Relaxed structures: W2MoTaN4

Films of W2MoTaN4 with (11-20) faces were cut to different thicknesses. Each has the bulk's composition, and bare surfaces. The in-plane lattice was held at the bulk's, and all atoms relaxed.

W2MoTaN4 (P3m1), relaxed in PBE:
{"group": "P3m1", "cell": {"a": 2.879, "c": 11.575}, "sites": [["Mo", "1a", 0, 0, 0.999], ["N", "1b", "1/3", "2/3", 0.133], ["N", "1b", "1/3", "2/3", 0.3669], ["N", "1c", "2/3", "1/3", 0.6257], ["N", "1c", "2/3", "1/3", 0.8751], ["Ta", "1a", 0, 0, 0.7513], ["W", "1a", 0, 0, 0.2487], ["W", "1a", 0, 0, 0.5003]]}

The (11-20) surface of W2MoTaN4 (P3m1), 4.3 Å film, relaxed in PBE:
24
Lattice="11.575 0 0 0 4.9857 0 0 0 15.8785" pbc="T T F"
Ta 2.898 2.666 6.537
N 7.217 0.892 6.574
N 10.12 0.9 6.587
N 1.402 4.04 6.575
N 4.419 4.029 6.601
W 5.841 2.445 6.678
W 8.7 2.352 6.678
Mo 11.511 2.517 6.709
W 8.686 0.03 7.939
Mo 11.56 0.014 7.939
W 5.801 0.07 7.939
N 1.558 1.636 7.939
N 4.246 1.622 7.939
N 7.215 3.425 7.939
N 10.089 3.429 7.939
Ta 2.891 4.937 7.939
W 5.841 2.445 9.201
W 8.7 2.352 9.201
Mo 11.511 2.517 9.17
N 7.217 0.892 9.305
N 10.12 0.9 9.291
Ta 2.898 2.666 9.341
N 1.402 4.04 9.303
N 4.419 4.029 9.277

The (11-20) surface of W2MoTaN4 (P3m1), 5.8 Å film, relaxed in PBE:
32
Lattice="11.575 0 0 0 4.9857 0 0 0 17.3178" pbc="T T F"
Ta 2.861 2.602 6.529
N 7.233 0.921 6.632
N 10.127 0.909 6.616
W 8.691 2.401 6.631
N 1.376 4.023 6.609
N 4.41 4.015 6.62
Mo 11.514 2.492 6.845
W 5.843 2.526 6.876
Mo 0.004 0.008 7.837
W 5.796 0.02 7.803
N 4.213 1.54 7.755
N 1.562 1.565 7.819
N 7.397 3.456 7.84
W 8.703 0.098 7.92
N 9.99 3.434 7.859
Ta 2.879 4.89 7.909
Ta 2.879 2.397 9.409
W 8.703 2.591 9.397
N 9.99 0.941 9.458
N 7.397 0.963 9.478
Mo 0.004 2.501 9.481
W 5.796 2.513 9.515
N 1.562 4.058 9.498
N 4.213 4.033 9.563
W 5.843 0.033 10.441
Mo 11.514 4.985 10.473
N 1.376 1.53 10.709
N 4.41 1.522 10.698
N 7.233 3.414 10.685
N 10.127 3.401 10.702
W 8.691 4.894 10.687
Ta 2.861 0.109 10.789

The (11-20) surface of W2MoTaN4 (P3m1), 7.2 Å film, relaxed in PBE:
40
Lattice="11.575 0 0 0 4.9857 0 0 0 18.7571" pbc="T T F"
Ta 2.941 2.607 6.504
N 1.414 4.053 6.541
N 7.242 0.876 6.588
N 10.131 0.934 6.634
W 8.731 2.357 6.632
N 4.421 4.021 6.622
W 5.838 2.401 6.74
Mo 11.536 2.662 6.718
N 1.462 1.631 7.836
W 5.773 0.016 7.891
W 8.685 0.033 7.9
N 4.257 1.599 7.885
N 7.31 3.363 7.921
N 10 3.375 7.943
Ta 2.87 4.938 7.87
Mo 11.567 4.953 7.877
N 7.337 0.859 9.379
N 10.054 0.855 9.379
Ta 2.861 2.469 9.379
W 5.813 2.486 9.379
W 8.685 2.535 9.379
Mo 11.564 2.578 9.379
N 4.285 4.125 9.379
N 1.481 4.167 9.379
N 7.31 3.363 10.836
N 10 3.375 10.814
W 5.773 0.016 10.866
W 8.685 0.033 10.857
N 1.462 1.631 10.921
N 4.257 1.599 10.872
Ta 2.87 4.938 10.887
Mo 11.567 4.953 10.88
W 5.838 2.401 12.018
Mo 11.536 2.662 12.039
N 10.131 0.934 12.123
W 8.731 2.357 12.126
N 4.421 4.021 12.135
N 7.242 0.876 12.169
N 1.414 4.053 12.216
Ta 2.941 2.607 12.253
